Relaxed structures: Sc4In3N7

Biaxial strain was applied to Sc4In3N7 in the (001) plane. Positive strain is tensile. The atoms and the rest of the lattice relaxed, so that the only stress is the imposed one.

Sc4In3N7 (I4/mmm), -1% biaxial strain in the (001) plane, relaxed in r2SCAN (VASP):
{"group": "I4/mmm", "cell": {"a": 3.203, "c": 32.387}, "sites": [["In", "2a", 0, 0, 0], ["In", "4e", 0, 0, 0.2867], ["N", "2b", 0, 0, 0.5], ["N", "4e", 0, 0, 0.0729], ["N", "4e", 0, 0, 0.2132], ["N", "4e", 0, 0, 0.3598], ["Sc", "4e", 0, 0, 0.1415], ["Sc", "4e", 0, 0, 0.4284]]}

Sc4In3N7 (I4/mmm), -1% biaxial strain in the (001) plane, relaxed in PBEsol (VASP):
{"group": "I4/mmm", "cell": {"a": 3.184, "c": 32.227}, "sites": [["In", "2a", 0, 0, 0], ["In", "4e", 0, 0, 0.2868], ["N", "2b", 0, 0, 0.5], ["N", "4e", 0, 0, 0.0732], ["N", "4e", 0, 0, 0.2131], ["N", "4e", 0, 0, 0.3601], ["Sc", "4e", 0, 0, 0.1414], ["Sc", "4e", 0, 0, 0.4283]]}

Sc4In3N7 (I4/mmm), -0.5% biaxial strain in the (001) plane, relaxed in r2SCAN (VASP):
{"group": "I4/mmm", "cell": {"a": 3.219, "c": 32.255}, "sites": [["In", "2a", 0, 0, 0], ["In", "4e", 0, 0, 0.2866], ["N", "2b", 0, 0, 0.5], ["N", "4e", 0, 0, 0.0729], ["N", "4e", 0, 0, 0.2133], ["N", "4e", 0, 0, 0.3597], ["Sc", "4e", 0, 0, 0.1416], ["Sc", "4e", 0, 0, 0.4284]]}

Sc4In3N7 (I4/mmm), -0.5% biaxial strain in the (001) plane, relaxed in PBEsol (VASP):
{"group": "I4/mmm", "cell": {"a": 3.2, "c": 32.098}, "sites": [["In", "2a", 0, 0, 0], ["In", "4e", 0, 0, 0.2868], ["N", "2b", 0, 0, 0.5], ["N", "4e", 0, 0, 0.0732], ["N", "4e", 0, 0, 0.2131], ["N", "4e", 0, 0, 0.36], ["Sc", "4e", 0, 0, 0.1415], ["Sc", "4e", 0, 0, 0.4283]]}

Sc4In3N7 (I4/mmm), +0.5% biaxial strain in the (001) plane, relaxed in r2SCAN (VASP):
{"group": "I4/mmm", "cell": {"a": 3.251, "c": 32.001}, "sites": [["In", "2a", 0, 0, 0], ["In", "4e", 0, 0, 0.2865], ["N", "2b", 0, 0, 0.5], ["N", "4e", 0, 0, 0.0729], ["N", "4e", 0, 0, 0.2134], ["N", "4e", 0, 0, 0.3596], ["Sc", "4e", 0, 0, 0.1418], ["Sc", "4e", 0, 0, 0.4284]]}

Sc4In3N7 (I4/mmm), +0.5% biaxial strain in the (001) plane, relaxed in PBEsol (VASP):
{"group": "I4/mmm", "cell": {"a": 3.232, "c": 31.848}, "sites": [["In", "2a", 0, 0, 0], ["In", "4e", 0, 0, 0.2867], ["N", "2b", 0, 0, 0.5], ["N", "4e", 0, 0, 0.0732], ["N", "4e", 0, 0, 0.2133], ["N", "4e", 0, 0, 0.3599], ["Sc", "4e", 0, 0, 0.1416], ["Sc", "4e", 0, 0, 0.4283]]}

Sc4In3N7 (I4/mmm), +1% biaxial strain in the (001) plane, relaxed in r2SCAN (VASP):
{"group": "I4/mmm", "cell": {"a": 3.268, "c": 31.877}, "sites": [["In", "2a", 0, 0, 0], ["In", "4e", 0, 0, 0.2865], ["N", "2b", 0, 0, 0.5], ["N", "4e", 0, 0, 0.0729], ["N", "4e", 0, 0, 0.2135], ["N", "4e", 0, 0, 0.3595], ["Sc", "4e", 0, 0, 0.1419], ["Sc", "4e", 0, 0, 0.4284]]}

Sc4In3N7 (I4/mmm), +1% biaxial strain in the (001) plane, relaxed in PBEsol (VASP):
{"group": "I4/mmm", "cell": {"a": 3.249, "c": 31.728}, "sites": [["In", "2a", 0, 0, 0], ["In", "4e", 0, 0, 0.2866], ["N", "2b", 0, 0, 0.5], ["N", "4e", 0, 0, 0.0732], ["N", "4e", 0, 0, 0.2133], ["N", "4e", 0, 0, 0.3598], ["Sc", "4e", 0, 0, 0.1417], ["Sc", "4e", 0, 0, 0.4284]]}

Sc4In3N7 (I4/mmm), +1% biaxial strain in the (001) plane, other dimensions held, relaxed in r2SCAN (VASP):
{"group": "I4/mmm", "cell": {"a": 3.268, "c": 32.126}, "sites": [["In", "2a", 0, 0, 0], ["In", "4e", 0, 0, 0.2865], ["N", "2b", 0, 0, 0.5], ["N", "4e", 0, 0, 0.073], ["N", "4e", 0, 0, 0.2134], ["N", "4e", 0, 0, 0.3596], ["Sc", "4e", 0, 0, 0.1417], ["Sc", "4e", 0, 0, 0.4284]]}

Sc4In3N7 (I4/mmm), +1% biaxial strain in the (001) plane, other dimensions held, relaxed in PBEsol (VASP):
{"group": "I4/mmm", "cell": {"a": 3.249, "c": 31.972}, "sites": [["In", "2a", 0, 0, 0], ["In", "4e", 0, 0, 0.2867], ["N", "2b", 0, 0, 0.5], ["N", "4e", 0, 0, 0.0732], ["N", "4e", 0, 0, 0.2133], ["N", "4e", 0, 0, 0.3599], ["Sc", "4e", 0, 0, 0.1416], ["Sc", "4e", 0, 0, 0.4283]]}
